Relaxed structures: BaPdGe2

One point defect at a time was put into BaPdGe2: Ge vacancy; Pd vacancy. The perfect cell has 52 atoms. Its lattice was held, and the atoms relaxed.

A neutral Ge vacancy in BaPdGe2 (R-3m), 52-atom cell, relaxed in r2SCAN:
{"group": "R3", "cell": {"a": 15.531, "c": 17.848}, "sites": [["Ba", "3a", 0, 0, 0.3776], ["Ba", "9b", 0.0261, 0.5919, 0.0519], ["Ba", "9b", 0.0508, 0.1794, 0.7194], ["Ba", "9b", 0.1026, 0.359, 0.051], ["Ba", "9b", 0.1771, 0.1273, 0.052], ["Ge", "3a", 0, 0, 0.5923], ["Ge", "9b", 0.0244, 0.5846, 0.26], ["Ge", "9b", 0.0282, 0.5912, 0.8438], ["Ge", "9b", 0.0496, 0.1788, 0.5096], ["Ge", "9b", 0.0508, 0.1784, 0.9265], ["Ge", "9b", 0.1046, 0.3592, 0.2586], ["Ge", "9b", 0.1077, 0.3616, 0.8427], ["Ge", "9b", 0.1804, 0.1291, 0.2541], ["Ge", "9b", 0.1804, 0.1279, 0.8435], ["Pd", "3a", 0, 0, 0.887], ["Pd", "9b", 0.0281, 0.593, 0.5551], ["Pd", "9b", 0.0509, 0.1799, 0.2173], ["Pd", "9b", 0.098, 0.3592, 0.5516], ["Pd", "9b", 0.1799, 0.1305, 0.552]]}

A neutral Ge vacancy in BaPdGe2 (R-3m), 52-atom cell, relaxed in PBEsol:
{"group": "R3", "cell": {"a": 15.424, "c": 17.512}, "sites": [["Ba", "3a", 0, 0, 0.1481], ["Ba", "9b", 0.0261, 0.5917, 0.8211], ["Ba", "9b", 0.0507, 0.1795, 0.4883], ["Ba", "9b", 0.1032, 0.3594, 0.8204], ["Ba", "9b", 0.1769, 0.1271, 0.8213], ["Ge", "3a", 0, 0, 0.3626], ["Ge", "9b", 0.0247, 0.586, 0.0301], ["Ge", "9b", 0.0274, 0.591, 0.612], ["Ge", "9b", 0.0502, 0.1788, 0.2781], ["Ge", "9b", 0.051, 0.1789, 0.6964], ["Ge", "9b", 0.1036, 0.3588, 0.0288], ["Ge", "9b", 0.1062, 0.361, 0.6108], ["Ge", "9b", 0.179, 0.128, 0.024], ["Ge", "9b", 0.1801, 0.1284, 0.6117], ["Pd", "3a", 0, 0, 0.6556], ["Pd", "9b", 0.0269, 0.5915, 0.3241], ["Pd", "9b", 0.051, 0.1796, 0.9872], ["Pd", "9b", 0.0996, 0.3593, 0.3205], ["Pd", "9b", 0.1801, 0.1298, 0.3211]]}

A neutral Pd vacancy in BaPdGe2 (R-3m), 52-atom cell, relaxed in r2SCAN:
{"group": "R-3", "cell": {"a": 15.531, "c": 17.848}, "sites": [["Ba", "3b", 0, 0, 0.5], ["Ba", "18f", 0.0231, 0.5868, 0.1676], ["Ba", "18f", 0.0526, 0.181, 0.8314], ["Ge", "6c", 0, 0, 0.2922], ["Ge", "18f", 0.0238, 0.5906, 0.3733], ["Ge", "18f", 0.0249, 0.5905, 0.9589], ["Ge", "18f", 0.0483, 0.1701, 0.0382], ["Ge", "18f", 0.0511, 0.1791, 0.625], ["Pd", "18f", 0.0255, 0.5878, 0.6668], ["Pd", "18f", 0.0518, 0.18, 0.3339]]}

A neutral Pd vacancy in BaPdGe2 (R-3m), 52-atom cell, relaxed in PBEsol:
{"group": "R-3", "cell": {"a": 15.424, "c": 17.512}, "sites": [["Ba", "3b", 0, 0, 0.5], ["Ba", "18f", 0.0229, 0.5868, 0.1675], ["Ba", "18f", 0.0527, 0.1812, 0.8312], ["Ge", "6c", 0, 0, 0.2912], ["Ge", "18f", 0.0239, 0.5904, 0.3739], ["Ge", "18f", 0.0249, 0.5904, 0.958], ["Ge", "18f", 0.0484, 0.1703, 0.0393], ["Ge", "18f", 0.0512, 0.1793, 0.624], ["Pd", "18f", 0.0261, 0.5883, 0.6668], ["Pd", "18f", 0.0519, 0.1799, 0.3338]]}
